Relaxed structures: In2GaAlO6

In In2GaAlO6, one O atom in 18 (next to 3 Al) was replaced by N or P. All runs used one cell of 30 atoms, in which the atoms and the lattice relaxed.

N substituting for O (next to 3 Al) in In2GaAlO6 (P-6m2), 1 in 18, spin-polarized, relaxed in PBE (VASP):
{"group": "P-62m", "cell": {"a": 5.777, "c": 12.149}, "sites": [["Al", "3g", 0, 0.3387, 0.5], ["Ga", "3f", 0, 0.6663, 0], ["In", "2e", 0, 0, 0.2523], ["In", "4h", "1/3", "2/3", 0.2544], ["N", "1b", 0, 0, 0.5], ["O", "1a", 0, 0, 0], ["O", "2c", "1/3", "2/3", 0], ["O", "2d", "1/3", "2/3", 0.5], ["O", "6i", 0, 0.333, 0.3431], ["O", "6i", 0, 0.6662, 0.1646]]}

P substituting for O (next to 3 Al) in In2GaAlO6 (P-6m2), 1 in 18, spin-polarized, relaxed in PBE (VASP):
{"group": "P-62m", "cell": {"a": 5.911, "c": 12.06}, "sites": [["Al", "3g", 0, 0.3864, 0.5], ["Ga", "3f", 0, 0.67, 0], ["In", "2e", 0, 0, 0.2558], ["In", "4h", "1/3", "2/3", 0.2471], ["O", "1a", 0, 0, 0], ["O", "2c", "1/3", "2/3", 0], ["O", "2d", "1/3", "2/3", 0.5], ["O", "6i", 0, 0.3532, 0.3393], ["O", "6i", 0, 0.6733, 0.164], ["P", "1b", 0, 0, 0.5]]}
